Orthorhombic IrPtNiSi3 from first principles

IrPtNiSi3 was modelled from CoPtNiSi3 (Pmm2; itself made from NiSi2 by substitution) by replacing Co by Ir.

How was it computed?
We optimised the atoms and lattice with plane-wave PBEsol in our DFT code, keeping the symmetry. We then ran the hybrid HSE06 (VASP) on the result. For comparison we relaxed it with the machine-learned potential PET-OMat-S.

Computing times, on virtual CPUs of a shared AMD EPYC server
Method | k-points | One run
PBEsol (our DFT code) | 10×10×7 | 48 s on 1 CPU
HSE06 (VASP) | 10×10×6 | not given
RPA@r2SCAN (VASP) | n/a | not given
PET-OMat-S | n/a | under 1 s on 1 CPU
PBEsol+DMFT (w2dynamics) | 12×8×6 | not given
One run is the wall time to compute the 6-atom cell from scratch, at fixed geometry with those k-points, plus any analysis of its bands, orbitals and charges, which differs between methods. HSE06 (VASP) takes its exact exchange from every second k-point along each axis. The RPA's time for a cell covers about twenty starts of its program, on the primitive cell and several k-meshes, which count as one run. DMFT's k-points and times are for primitive cells, which can have fewer atoms, and one run covers its bands and all the iterations of its loop.

The cell's proportions changed by 44% as it relaxed. A machine-learned potential finds that this structure, once disturbed, distorts and gains at least 50 meV per atom. The properties listed below are for a state with no moment on Ni. HSE06 tends to make a metal's bands too wide and its moments too large, so a GGA is often nearer to measurement. The density of states is a broadened average over interpolated bands, and can be 20% or more from the value at the Fermi level itself.

Where are the atoms?
The crystal is orthorhombic (Pmm2). Its primitive cell in JSON:
{"lattice_angstrom": [[0.0, 0.0, -4.0625], [3.0749, 0.0, 0.0], [0.0, -6.7184, 0.0]], "species": ["Si", "Si", "Si", "Ir", "Ni", "Pt"], "fractional": [[0.0, 0.5, 0.2839], [0.0, 0.5, 0.7344], [0.5, 0.0, 0.1836], [0.5, 0.5, 0.4578], [0.0, 0.0, 0.036], [0.5, 0.0, 0.8043]]}

What is known of its stability?
At 0 K, PBEsol finds it unstable against strain. The RPA's numerical error is about 5 meV per atom in a crystal with a clear gap and 15 in one without, or at times three times that, so it doesn't resolve smaller differences. Its formation energies count from magnetic elements whose own energies can be 0.1 to 0.2 eV per atom off. In RPA@r2SCAN (VASP), at the PBEsol geometry and so with some strain energy, this crystal's formation energy from the elements is −0.278 eV/atom.

What does the calculation predict?
Property | Method and value
Formation energy (eV/atom) | PBEsol gives −0.426, PET-OMat-S gives −0.381
Volume per atom (Å³) | PBEsol gives 13.99, PET-OMat-S gives 14.33
Density of states at E_F (states/eV per atom) | PBEsol gives 0.42, HSE06 gives 0.26
Highest phonon at Γ (cm⁻¹) | PBEsol gives 445, PET-OMat-S gives 431

It has no band gap in PBEsol. It has none in HSE06 either. r2SCAN in the program VASP has no result, as it relaxes the crystal to another structure. mBEEF in the program VASP has no result, as it relaxes the crystal to another structure. Dynamical mean-field theory (PBEsol+DMFT in w2dynamics; U = 8.5 eV and J = 0.93 eV on Ni d) describes the paramagnet at 600 K. Such results depend on U and J. The paramagnet is a Fermi liquid. It has a mass enhancement of 1.0 and no large unscreened d moment.